Relaxed structures: Y2Sc3N5

In Y2Sc3N5, a fraction x of the Y atoms was replaced by Ga. Every composition used one cell of 20 atoms with 4 of these sites, and the atoms and the lattice relaxed.

YGaSc3N5 (Cm), relaxed in PBEsol (VASP):
{"group": "Cm", "cell": {"a": 10.019, "b": 4.542, "c": 7.057, "beta": 133.63}, "sites": [["Ga", "2a", 0.0771, 0, 0.2724], ["N", "2a", 0.0095, 0, 0.4932], ["N", "2a", 0.0898, 0.5, 0.2891], ["N", "2a", 0.2088, 0, 0.1224], ["N", "2a", 0.2982, 0.5, 0.9056], ["N", "2a", 0.4199, 0, 0.729], ["Sc", "2a", 0.1976, 0.5, 0.0991], ["Sc", "2a", 0.3038, 0, 0.9043], ["Sc", "2a", 0.499, 0, 0.4942], ["Y", "2a", 0.3962, 0.5, 0.6907]]}
